Orthorhombic Fe2BO4 from first principles

The starting structure is Materials Project mp-20302.

VASP relaxed the atoms and the lattice in PBE+U, with PBE PAW potentials (B, O, Fe_pv), a 520 eV cutoff, Gaussian smearing of 0.05 eV, U = 5.3 eV on Fe d and 3×7×3 k-points along the computed cell's own vectors. r2SCAN was run once at that geometry, with no U, from the same starting spins. The spins are collinear and spin–orbit coupling is left out, so no moment has an orbital part. An atom's moment is the part within a sphere round it, so the atoms' moments needn't add up to the cell's. In a test, such moments on V to Ni lay typically 0.2 to 0.4 μB from measured ordered moments. In a test, a search of spin orders like the one below ended with antiparallel spins for three in four known antiferromagnets, and with parallel ones for seven in eight ferromagnets.

Computing times, on virtual CPUs of a shared Intel Xeon server
Method | k-points | Work | Runs | Total CPU time
PBE+U (VASP) | 3×7×3 | 1 cell of 28 atoms, relaxed | 8 | 7.5 h
r2SCAN (VASP) | 3×7×3 | 1 cell of 28 atoms, fixed geometry | 1 | 73 min
A total includes any relaxation, mostly from another method's geometry, and further runs for band edges, spin states, other properties or references, whose cells and meshes can differ.

The PBE+U formation energy is against the pure elements, each relaxed by the same method but with no U on Fe. It includes the fitted corrections of Wang et al. (2021) that the Materials Project uses: −0.687 eV for each O and −2.256 eV for each Fe. In a test on known compounds, such values lay typically 0.05 eV per atom from measured enthalpies, and over 0.18 in one case of ten. It doesn't show whether the crystal is stable against other compounds.

The crystal is orthorhombic, Pnma (No. 62), with a = 9.537 Å, b = 3.186 Å, c = 9.457 Å. These and the sites are of the conventional cell, and the computed one has 28 atoms.

Element | Site | Position | Spin moment in PBE+U (μB) | Spin moment in r2SCAN (μB)
B | 4c | 0.1694, 3/4, 0.3698 | −0.01 | −0.01
O | 4c | 0.0281, 3/4, 0.3703 | −0.02 | −0.10
O | 4c | 0.4931, 1/4, 0.3849 | 0.27 | 0.20
O | 4c | 0.2435, 3/4, 0.2420 | 0.05 | −0.01
O | 4c | 0.2444, 3/4, 0.4994 | 0.10 | 0.05
Fe | 4c | 0.3999, 1/4, 0.1856 | −3.72 | −3.85
Fe | 4c | 0.1177, 3/4, 0.0668 | 4.30 | 3.98

Property | Method and value
Net spin moment of the 28-atom cell | PBE+U gives 4.00 μB, r2SCAN gives 1.16 μB
Formation energy | PBE+U gives −2.078 eV/atom
Volume | PBE+U gives 10.26 Å³ per atom

In PBE+U the state given has antiparallel spins that don't cancel, and a gap at the computed k-points. Its spins started with sizes of 5 μB on Fe. The crystal was first relaxed from a start with parallel spins, and two other patterns of signs were then tried at that geometry. The lower lay 47 meV per atom of Fe below the first state, so it was relaxed in its turn and is the one given. The first had parallel spins, with a net moment of 36.00 μB for this cell. An order that wasn't tried may lie lower. The relaxation kept the symmetry of the atoms and their starting spins. Any distortions of under 0.02 Å were then averaged out. r2SCAN reached another spin state than PBE+U did.